Hexagonal Hf4AuHgC2 from first principles

Hf4AuHgC2 was derived from Hf4AuZnC2 (P-6m2) by replacing Zn by Hg.

r2SCAN: meta-GGA DFT (VASP), gave the structure
PBEsol: plane-wave DFT (VASP), relaxed for itself
MACE-MPA-0: machine-learned potential, relaxed for itself
TM: meta-GGA DFT (VASP), relaxed for itself

Computing times, on virtual CPUs of a shared Intel Xeon server
Method | k-points | One run
r2SCAN (VASP) | 13×13×3 | not given
r2SCAN (GPAW) | 13×13×3 | 1.8 min on 8 CPUs
PBEsol (VASP) | 13×13×3 | not given
TPSS (VASP) | 13×13×3 | not given
TM (VASP) | 13×13×3 | not given
MACE-MPA-0 | n/a | under 1 s on 1 CPU
One run is the wall time to compute the 8-atom cell from scratch, at fixed geometry with those k-points, plus any analysis of its bands, orbitals and charges, which differs between methods.

The formation energy's elemental references include diamond-cubic C. TM is Tao and Mo's meta-GGA, which comes from an expansion of the density matrix. The density of states is a broadened average over interpolated bands, and can be 20% or more from the value at the Fermi level itself.

Property | Method and value
Formation energy (eV/atom) | r2SCAN gives −0.800, PBEsol gives −0.743, MACE-MPA-0 gives −0.722, TM gives −0.736
Volume per atom (Å³) | r2SCAN gives 16.71, PBEsol gives 16.36, MACE-MPA-0 gives 16.88, TM gives 16.46
Bulk modulus (GPa) | MACE-MPA-0 gives 142
Density of states at E_F (states/eV per atom) | r2SCAN gives 0.46, PBEsol gives 0.52, TM gives 0.51

It has no band gap in r2SCAN.

At 0 K, MACE-MPA-0 finds no imaginary vibration in a supercell of 32 atoms.

Hexagonal, P-6m2 (No. 187), with a = 3.287 Å, c = 14.294 Å
C 2h (1/3, 2/3, 0.2451)
Hg 1b (0, 0, 1/2)
Hf 2i (2/3, 1/3, 0.3308), 2g (0, 0, 0.1549)
Au 1e (2/3, 1/3, 0)